Relaxed structures: K2PtS2

In K2PtS2, one Pt atom in 7 was replaced by Fe, Cu or Ga. All runs used one cell of 35 atoms, in which the atoms and the lattice relaxed.

K2PtS2 (C2/m), relaxed in LDA (VASP):
{"group": "C2/m", "cell": {"a": 7.742, "b": 9.168, "c": 3.583, "beta": 117.56}, "sites": [["K", "4h", 0, 0.3069, 0.5], ["Pt", "2a", 0, 0, 0], ["S", "4i", 0.2201, 0, 0.72]]}

Fe substituting for Pt in K2PtS2 (C2/m), 1 in 7, spin-polarized, relaxed in LDA (VASP):
{"group": "C2/m", "cell": {"a": 19.094, "b": 9.164, "c": 9.901, "beta": 114.96}, "sites": [["Fe", "2a", 0, 0, 0], ["K", "4h", 0, 0.1907, 0.5], ["K", "8j", 0.0715, 0.3095, 0.9279], ["K", "8j", 0.1431, 0.193, 0.3593], ["K", "8j", 0.2161, 0.3081, 0.7871], ["Pt", "4i", 0.0714, 0.5, 0.4278], ["Pt", "4i", 0.1409, 0, 0.8598], ["Pt", "4i", 0.2152, 0.5, 0.2848], ["S", "4i", 0.0068, 0, 0.7809], ["S", "4i", 0.0632, 0.5, 0.6569], ["S", "4i", 0.0805, 0.5, 0.1994], ["S", "4i", 0.1281, 0, 0.0849], ["S", "4i", 0.1503, 0, 0.6306], ["S", "4i", 0.206, 0.5, 0.5136], ["S", "4i", 0.224, 0.5, 0.056]]}

Cu substituting for Pt in K2PtS2 (C2/m), 1 in 7, spin-polarized, relaxed in LDA (VASP):
{"group": "C2/m", "cell": {"a": 19.124, "b": 9.151, "c": 9.914, "beta": 114.99}, "sites": [["Cu", "2a", 0, 0, 0], ["K", "4h", 0, 0.1915, 0.5], ["K", "8j", 0.0724, 0.308, 0.9278], ["K", "8j", 0.1436, 0.193, 0.3602], ["K", "8j", 0.2152, 0.3075, 0.7859], ["Pt", "4i", 0.0713, 0.5, 0.4278], ["Pt", "4i", 0.1416, 0, 0.8593], ["Pt", "4i", 0.2145, 0.5, 0.2839], ["S", "4i", 0.0074, 0, 0.7745], ["S", "4i", 0.063, 0.5, 0.6567], ["S", "4i", 0.0799, 0.5, 0.1988], ["S", "4i", 0.1321, 0, 0.0869], ["S", "4i", 0.151, 0, 0.6309], ["S", "4i", 0.2058, 0.5, 0.5129], ["S", "4i", 0.2237, 0.5, 0.0557]]}

Ga substituting for Pt in K2PtS2 (C2/m), 1 in 7, relaxed in LDA (VASP):
{"group": "C2/m", "cell": {"a": 19.2, "b": 9.187, "c": 9.949, "beta": 115.0}, "sites": [["Ga", "2a", 0, 0, 0], ["K", "4h", 0, 0.1944, 0.5], ["K", "8j", 0.073, 0.3129, 0.9246], ["K", "8j", 0.1456, 0.1964, 0.3654], ["K", "8j", 0.2142, 0.3065, 0.7845], ["Pt", "4i", 0.0711, 0.5, 0.4256], ["Pt", "4i", 0.1404, 0, 0.8603], ["Pt", "4i", 0.2152, 0.5, 0.2847], ["S", "4i", 0.0063, 0, 0.7694], ["S", "4i", 0.0636, 0.5, 0.6559], ["S", "4i", 0.081, 0.5, 0.1975], ["S", "4i", 0.134, 0, 0.0902], ["S", "4i", 0.1506, 0, 0.6305], ["S", "4i", 0.2059, 0.5, 0.5128], ["S", "4i", 0.2241, 0.5, 0.0565]]}
